Crystal record: BaSrW2O8 (I-4)

The starting structure is that of BaWO4 (I4_1/a), with half of the Ba replaced by Sr in one ordered arrangement.

Method
We optimised the atoms and lattice with plane-wave PBEsol in Quantum ESPRESSO, keeping the symmetry. We then ran the hybrid HSE06 (VASP) on the result. For comparison we relaxed it with the machine-learned potential PET-OMat-S.

Computing times, on virtual CPUs of a shared server
Method | k-points | One run
PBEsol (Quantum ESPRESSO) | 5×5×5 | 2.6 min on 8 CPUs
LAK (VASP) | 5×5×5 | not given
HSE06 (VASP) | 3×3×3 | not given
PET-OMat-S | n/a | under 1 s on 1 CPU
One run is the wall time to compute the 12-atom cell from scratch, at fixed geometry with those k-points, plus any analysis of its bands, orbitals and charges, which differs between methods.

Spin-orbit coupling is left out of the properties listed below, though the crystal holds W.

Structure
The crystal is tetragonal (I-4). Its primitive cell in extended XYZ format, in Å:
12
Lattice="-5.5219 0 0 0 -5.5219 0 2.7609 2.7609 6.0984" pbc="T T T"
O -4.821 -1.305 1.016
O -0.701 -4.217 1.016
O -1.951 -1.268 2.073
O -1.493 0.81 4.026
O 1.456 2.06 5.083
O -1.456 -2.06 5.083
O 1.493 -0.81 4.026
O -3.571 -4.254 2.073
Sr 0 -2.761 3.049
Ba -2.761 -2.761 0
W -2.761 0 3.049
W 0 0 0

Ba has 8 O at 2.68 to 2.72 Å; Sr has 8 O at 2.60 to 2.64 Å; W has 4 O at 1.79 to 1.80 Å.

Properties
Property | Method and value
Band gap (eV) | PBEsol gives 4.45, HSE06 gives 5.91
Formation energy (eV/atom) | PBEsol gives −2.680
Volume per atom (Å³) | PBEsol gives 15.50, PET-OMat-S gives 16.52
Bulk modulus (GPa) | PET-OMat-S gives 57
Harmonic-mean hole mass (m_e) | PBEsol gives 2.60
Shear modulus (GPa) | PET-OMat-S gives 25

In PBEsol the gap is nearly direct; the valence edge is mainly O p. Local-orbital LDA in the program SIESTA disagrees on the bulk modulus, giving 78 GPa.

Stability
At 0 K, PBEsol in the program VASP finds no imaginary vibration at the zone centre.